Relaxed structures: Cs2Se2O5

In Cs2Se2O5, a fraction x of the Se atoms was replaced by S. Every composition used one cell of 9 atoms with 2 of these sites, and the atoms and the lattice relaxed.

Cs2SeSO5 (P1), relaxed in r2SCAN (our DFT code):
9
Lattice="5.6566 0.1465 0.5281 0.1932 5.344 -0.3928 2.1288 1.7329 7.2766" pbc="T T T"
Cs 0.374 5.042 -0.13
O 3.319 3.751 0.413
O 5.192 6.134 3.19
Cs 3.009 3.608 3.522
S 5.681 6.311 4.584
O 6.939 1.293 4.994
O 5.729 4.636 5.064
O 3.579 3.98 6.563
Se 5.219 4.118 6.773

Cs2SeSO5 (P1), relaxed in TM (VASP):
9
Lattice="5.5561 0.1745 0.4512 0.2211 5.278 -0.3712 2.0125 1.7474 7.1543" pbc="T T T"
Cs 0.455 4.955 -0.066
O 3.353 3.717 0.371
O 4.808 0.893 3.445
Cs 2.899 3.612 3.426
S 5.509 6.304 4.484
O 6.742 1.367 4.894
O 5.577 4.59 4.884
O 3.46 3.928 6.446
Se 5.124 4.068 6.623

Cs2SeSO5 (P1), relaxed in LDA (SIESTA):
9
Lattice="5.516 0.1768 0.3927 0.2347 5.0011 -0.392 1.9495 1.6196 6.9091" pbc="T T T"
Cs 0.45 4.647 -0.02
O 3.327 3.59 0.35
O 4.726 0.978 3.25
Cs 2.844 3.419 3.277
O 1.234 1.102 4.283
S 5.498 6.004 4.271
O 5.482 4.282 4.556
O 3.362 3.605 6.218
Se 5.055 3.758 6.379

Cs2S2O5 (P1), relaxed in r2SCAN (our DFT code):
9
Lattice="5.5466 0.1742 0.5036 0.2284 5.3433 -0.4295 2.0812 1.689 7.1676" pbc="T T T"
Cs 0.37 5.215 -0.247
O 3.316 3.715 0.309
O 5.034 5.963 3.131
Cs 2.968 3.533 3.425
S 5.581 6.265 4.479
O 6.801 1.226 4.835
O 5.677 4.581 5.125
O 3.623 4.104 6.428
S 5.101 4.196 6.643

Cs2S2O5 (P1), relaxed in LDA (SIESTA):
9
Lattice="5.3025 0.1984 0.3717 0.2683 5.0668 -0.514 1.8656 1.4838 6.8117" pbc="T T T"
Cs 0.462 4.961 -0.265
O 3.281 3.592 0.192
O 4.658 5.727 2.762
Cs 2.78 3.299 3.125
O 1.191 0.932 4.13
S 5.285 5.943 4.116
O 5.358 4.184 4.649
O 3.322 3.737 6.028
S 4.828 3.821 6.206
